Crystal record: RhCu2Al (P4mm)

This crystal was modelled from PtCu2Al (Pmm2) by replacing Pt by Rh.

Our DFT code relaxed the cell in r2SCAN, with our DFT code's soft PAW datasets, plane waves to 500 eV, Gaussian smearing of 0.1 eV. A copy was also relaxed with PBEsol (our DFT code).

Computing times, on virtual CPUs of a shared AMD EPYC server
Method | k-points | One run
r2SCAN (our DFT code) | 14×11×7 | 74 s on 1 CPU
PBEsol (our DFT code) | 14×11×7 | 34 s on 1 CPU
SCAN+rVV10 (VASP) | 14×11×7 | not given
r2SCAN+rVV10 (our DFT code) | 14×11×7 | 44 s on 1 CPU
HSE06 (our DFT code) | 11×9×6 | 1.8 min on 2 CPUs
HISS (our DFT code) | 11×9×6 | 1.9 min on 2 CPUs
RPA@r2SCAN (VASP) | n/a | not given
One run is the wall time to compute the 4-atom cell from scratch, at fixed geometry with those k-points, plus any analysis of its bands, orbitals and charges, which differs between methods. The RPA's time for a cell covers about twenty starts of its program, on the primitive cell and several k-meshes, which count as one run.

The cell's proportions changed by 26% as it relaxed. The plasma energy is the unscreened one, from the bands' slopes on the Fermi surface, which was sampled on a fine grid of its own, and not on the k-mesh. It is not the plasmon's energy, which is shifted by transitions between bands. Among metals that have been measured, Drude fits to optical data mostly come within 10% of such values for simple and noble metals. They are up to about 40% lower for transition metals and their compounds, and lower still for strongly correlated ones. The mean over directions is a root mean square. The resistivity is only the part that phonons cause in a perfect, ordered crystal, by the Boltzmann equation with harmonic phonons and no thermal expansion. In tests, half of 74 compounds measured 1.1 to 2 times r2SCAN's value, or 1.2 to 2.1 times PBEsol's, in part from their defects. A quarter measured more, carbides often several times as much, and a few about a third less than was computed. The mean over directions is the inverse of the mean conductivity, and is near a polycrystal's value.

The crystal is tetragonal (P4mm). Its primitive cell in extended XYZ format, in Å:
4
Lattice="3.0095 0 0 0 3.0095 0 0 0 5.5387" pbc="T T T"
Al 1.505 1.505 4.076
Cu 0 0 5.529
Cu 1.505 1.505 1.216
Rh 0 0 2.761

Property | Method and value
Formation energy (eV/atom) | r2SCAN gives −0.408, PBEsol gives −0.374
Volume per atom (Å³) | r2SCAN gives 12.54, PBEsol gives 12.44
Resistivity from phonons at 300 K (mean over directions), in μΩ cm | r2SCAN gives 9.65, PBEsol gives 10.88
Drude plasma energy (mean over directions), in eV | r2SCAN gives 5.12, PBEsol gives 5.01

It has no band gap in r2SCAN. It has none in HSE06 or HISS either.

At 0 K, r2SCAN finds no imaginary vibration in a supercell of 128 atoms. The RPA's numerical error is about 5 meV per atom in a crystal with a clear gap and 15 in one without, or at times three times that, so it doesn't resolve smaller differences. In RPA@r2SCAN (VASP), at the r2SCAN geometry, this crystal's formation energy from the elements is −0.384 eV/atom.